Relaxed structures: Ba2Ta5O9

In Ba2Ta5O9, one O atom in 18 (site 1 of 4) was replaced by N or S. All runs used one cell of 32 atoms, in which the atoms and the lattice relaxed.

Ba2Ta5O9 (P4/mmm), relaxed in r2SCAN (VASP):
{"group": "P4/mmm", "cell": {"a": 4.176, "c": 12.214}, "sites": [["Ba", "2h", 0.5, 0.5, 0.1694], ["O", "1d", 0.5, 0.5, 0.5], ["O", "2f", 0, 0.5, 0], ["O", "2g", 0, 0, 0.1614], ["O", "4i", 0, 0.5, 0.3258], ["Ta", "1a", 0, 0, 0], ["Ta", "2e", 0, 0.5, 0.5], ["Ta", "2g", 0, 0, 0.3384]]}

Ba2Ta5O9 (P4/mmm), relaxed in PBEsol (VASP):
{"group": "P4/mmm", "cell": {"a": 4.153, "c": 12.147}, "sites": [["Ba", "2g", 0, 0, 0.1689], ["O", "1b", 0, 0, 0.5], ["O", "2f", 0, 0.5, 0], ["O", "2h", 0.5, 0.5, 0.1625], ["O", "4i", 0, 0.5, 0.3256], ["Ta", "1c", 0.5, 0.5, 0], ["Ta", "2e", 0, 0.5, 0.5], ["Ta", "2h", 0.5, 0.5, 0.3371]]}

N substituting for O (site 1 of 4) in Ba2Ta5O9 (P4/mmm), 1 in 18, relaxed in r2SCAN (VASP):
{"group": "I4/mmm", "cell": {"a": 5.897, "c": 24.491}, "sites": [["Ba", "4e", 0, 0, 0.165], ["Ba", "4e", 0, 0, 0.3346], ["N", "2a", 0, 0, 0], ["O", "2b", 0, 0, 0.5], ["O", "8f", 0.25, 0.25, 0.25], ["O", "8g", 0, 0.5, 0.1696], ["O", "16m", 0.2477, 0.2477, 0.4122], ["Ta", "4d", 0, 0.5, 0.25], ["Ta", "8g", 0, 0.5, 0.0809], ["Ta", "8h", 0.2465, 0.2465, 0]]}

N substituting for O (site 1 of 4) in Ba2Ta5O9 (P4/mmm), 1 in 18, relaxed in PBEsol (VASP):
{"group": "I4/mmm", "cell": {"a": 5.869, "c": 24.327}, "sites": [["Ba", "4e", 0, 0, 0.165], ["Ba", "4e", 0, 0, 0.3346], ["N", "2a", 0, 0, 0], ["O", "2b", 0, 0, 0.5], ["O", "8f", 0.25, 0.25, 0.25], ["O", "8g", 0, 0.5, 0.1691], ["O", "16m", 0.2478, 0.2478, 0.4121], ["Ta", "4d", 0, 0.5, 0.25], ["Ta", "8g", 0, 0.5, 0.0815], ["Ta", "8h", 0.2468, 0.2468, 0]]}

S substituting for O (site 1 of 4) in Ba2Ta5O9 (P4/mmm), 1 in 18, relaxed in r2SCAN (VASP):
{"group": "I4mm", "cell": {"a": 6.017, "c": 24.239}, "sites": [["Ba", "2a", 0, 0, 0.0878], ["Ba", "2a", 0, 0, 0.4184], ["Ba", "2a", 0, 0, 0.5875], ["Ba", "2a", 0, 0, 0.9192], ["O", "2a", 0, 0, 0.7506], ["O", "4b", 0, 0.5, 0.0836], ["O", "4b", 0, 0.5, 0.4223], ["O", "8c", 0.2432, 0.2432, 0.6645], ["O", "8c", 0.2489, 0.2489, 0.8419], ["O", "8c", 0.2497, 0.2497, 0.003], ["S", "2a", 0, 0, 0.2357], ["Ta", "4b", 0, 0.5, 0.003], ["Ta", "4b", 0, 0.5, 0.1712], ["Ta", "4b", 0, 0.5, 0.3339], ["Ta", "8c", 0.2385, 0.2385, 0.7546]]}

S substituting for O (site 1 of 4) in Ba2Ta5O9 (P4/mmm), 1 in 18, relaxed in PBEsol (VASP):
{"group": "I4mm", "cell": {"a": 5.976, "c": 24.134}, "sites": [["Ba", "2a", 0, 0, 0.0877], ["Ba", "2a", 0, 0, 0.4188], ["Ba", "2a", 0, 0, 0.5875], ["Ba", "2a", 0, 0, 0.9195], ["O", "2a", 0, 0, 0.7504], ["O", "4b", 0, 0.5, 0.0842], ["O", "4b", 0, 0.5, 0.4219], ["O", "8c", 0.2424, 0.2424, 0.6644], ["O", "8c", 0.2491, 0.2491, 0.8421], ["O", "8c", 0.2496, 0.2496, 0.0031], ["S", "2a", 0, 0, 0.2324], ["Ta", "4b", 0, 0.5, 0.0031], ["Ta", "4b", 0, 0.5, 0.1707], ["Ta", "4b", 0, 0.5, 0.3346], ["Ta", "8c", 0.239, 0.239, 0.7549]]}
